Crystal record: GaSbCl3I3 (P3)

GaSbCl3I3 was built from BiSbCl3I3 (P3; itself made from BiI3 by substitution) by replacing Bi by Ga.

How was it computed?
VASP relaxed the cell in PBE+D3(BJ), with PBE PAW potentials (Cl, Ga_d, Sb, I), a 450 eV cutoff, Gaussian smearing of 0.02 eV. That geometry also served for the hybrid HSE06@PBE (GPAW). A copy was also relaxed with the machine-learned potential MACE-MPA-0+D3(BJ).

Computing times, on virtual CPUs of a shared server
Method | k-points | One run
PBE+D3(BJ) (VASP) | 4×4×4 | not given
r2SCAN+D3(BJ) (GPAW) | 4×4×4 | 5.4 min on 2 CPUs
HSE06@PBE (GPAW) | 2×2×2 | 58 s on 2 CPUs
MACE-MPA-0+D3(BJ) | n/a | under 1 s on 1 CPU
One run is the wall time to compute the 8-atom cell from scratch, at fixed geometry with those k-points, plus any analysis of its bands, orbitals and charges, which differs between methods.

The HSE06@PBE k-mesh misses a band edge, which was reached by a step of 0.31 eV along the PBE+D3(BJ) bands. Spin-orbit coupling is left out of the properties listed below, though the crystal holds I. The formation energy's elemental references include the I2 molecule.

Where are the atoms?
The crystal is trigonal, P3 (No. 143), with a = 6.962 Å, c = 6.286 Å. Its sites are Cl 3d (0.0423, 0.3874, 0.768); Sb 1a (0, 0, 0.986); I 3d (0.3309, 0.3432, 0.251); Ga 1b (1/3, 2/3, 0.958).

What is known of its stability?
At 0 K, PBE+D3(BJ) finds no imaginary vibration at the zone centre, though MACE-MPA-0+D3(BJ) finds almost no stiffness against one strain.

What does the calculation predict?
Property | PBE+D3(BJ) | HSE06@PBE | MACE-MPA-0+D3(BJ)
Band gap (eV) | 1.71 | 2.54 | n/a
Formation energy (eV/atom) | −0.855 | n/a | −0.935
Volume per atom (Å³) | 32.99 | n/a | 34.57
Mean static permittivity | 18.6 | n/a | n/a

In PBE+D3(BJ) the gap is indirect; the valence edge is mainly I p; the conduction edge is mainly Ga s, I p and Cl p.